Relaxed structures: Zn2HfO4

In Zn2HfO4, one Hf atom in 4 was replaced by Nb or Ta. All runs used one cell of 28 atoms, in which the atoms and the lattice relaxed.

Zn2HfO4 (Pbam), relaxed in r2SCAN (VASP):
{"group": "Pbam", "cell": {"a": 5.223, "b": 9.617, "c": 3.247}, "sites": [["Hf", "2a", 0, 0, 0], ["O", "4g", 0.1852, 0.3768, 0], ["O", "4h", 0.1437, 0.1185, 0.5], ["Zn", "4h", 0.0088, 0.3244, 0.5]]}

Nb substituting for Hf in Zn2HfO4 (Pbam), 1 in 4, spin-polarized, relaxed in r2SCAN (VASP):
{"group": "C2/m", "cell": {"a": 10.444, "b": 6.487, "c": 9.623, "beta": 90.74}, "sites": [["Hf", "2b", 0, 0.5, 0], ["Hf", "4i", 0.2496, 0.5, 0.4989], ["Nb", "2a", 0, 0, 0], ["O", "4i", 0.0931, 0.5, 0.6206], ["O", "4i", 0.0937, 0, 0.6227], ["O", "4i", 0.1537, 0, 0.1184], ["O", "4i", 0.1593, 0.5, 0.1227], ["O", "8j", 0.0726, 0.2548, 0.8796], ["O", "8j", 0.1779, 0.2479, 0.3799], ["Zn", "8j", 0.0061, 0.2502, 0.6758], ["Zn", "8j", 0.2466, 0.2507, 0.176]]}

Nb substituting for Hf in Zn2HfO4 (Pbam), 1 in 4, spin-polarized, relaxed in PBEsol (VASP):
{"group": "C2/m", "cell": {"a": 10.451, "b": 6.457, "c": 9.604, "beta": 90.89}, "sites": [["Hf", "2b", 0, 0.5, 0], ["Hf", "4i", 0.2494, 0.5, 0.4987], ["Nb", "2a", 0, 0, 0], ["O", "4i", 0.0932, 0.5, 0.6206], ["O", "4i", 0.0936, 0, 0.6216], ["O", "4i", 0.1541, 0, 0.1169], ["O", "4i", 0.1595, 0.5, 0.122], ["O", "8j", 0.0721, 0.2522, 0.8796], ["O", "8j", 0.178, 0.2478, 0.3795], ["Zn", "8j", 0.0058, 0.2499, 0.6753], ["Zn", "8j", 0.2472, 0.2507, 0.1765]]}

Ta substituting for Hf in Zn2HfO4 (Pbam), 1 in 4, spin-polarized, relaxed in r2SCAN (VASP):
{"group": "C2/m", "cell": {"a": 10.456, "b": 6.478, "c": 9.628, "beta": 90.72}, "sites": [["Hf", "2b", 0, 0.5, 0], ["Hf", "4i", 0.2496, 0.5, 0.4991], ["O", "4i", 0.0936, 0.5, 0.622], ["O", "4i", 0.0941, 0, 0.6226], ["O", "4i", 0.154, 0, 0.1185], ["O", "4i", 0.1587, 0.5, 0.1226], ["O", "8j", 0.0724, 0.2521, 0.8803], ["O", "8j", 0.1776, 0.2482, 0.3801], ["Ta", "2a", 0, 0, 0], ["Zn", "8j", 0.006, 0.2499, 0.6757], ["Zn", "8j", 0.2465, 0.2509, 0.1762]]}

Ta substituting for Hf in Zn2HfO4 (Pbam), 1 in 4, spin-polarized, relaxed in PBEsol (VASP):
{"group": "C2/m", "cell": {"a": 10.481, "b": 6.433, "c": 9.63, "beta": 91.0}, "sites": [["Hf", "2b", 0, 0.5, 0], ["Hf", "4i", 0.2494, 0.5, 0.4991], ["O", "4i", 0.0945, 0, 0.6211], ["O", "4i", 0.0947, 0.5, 0.623], ["O", "4i", 0.1548, 0, 0.1166], ["O", "4i", 0.1586, 0.5, 0.1217], ["O", "8j", 0.0717, 0.2467, 0.8804], ["O", "8j", 0.1774, 0.2484, 0.3799], ["Ta", "2a", 0, 0, 0], ["Zn", "8j", 0.0058, 0.2495, 0.6743], ["Zn", "8j", 0.2473, 0.251, 0.1776]]}
